Relaxed structures: Ti2HgSn

Films of Ti2HgSn with (110) faces were cut to different thicknesses. Each has the bulk's composition, and bare surfaces. Indices refer to the conventional cell of the ordered crystal (Pmmm). On the tetragonal axes of the simpler crystal in which Sn and Hg aren't told apart, (110) is of the type {101}. The in-plane lattice was held at the bulk's, and all atoms relaxed.

The (110) surface of Ti2HgSn (Pmmm), 4.8 Å film, relaxed in PBEsol (GPAW):
8
Lattice="5.8869 0 0 0 5.1026 0 0 0 15.4229" pbc="T T F"
Sn 0 3.748 5.955
Hg 2.943 3.747 6.447
Ti 1.27 1.196 6.751
Ti 4.617 1.196 6.751
Ti 1.27 3.751 8.672
Ti 4.617 3.751 8.672
Hg 2.943 1.2 8.976
Sn 0 1.2 9.468
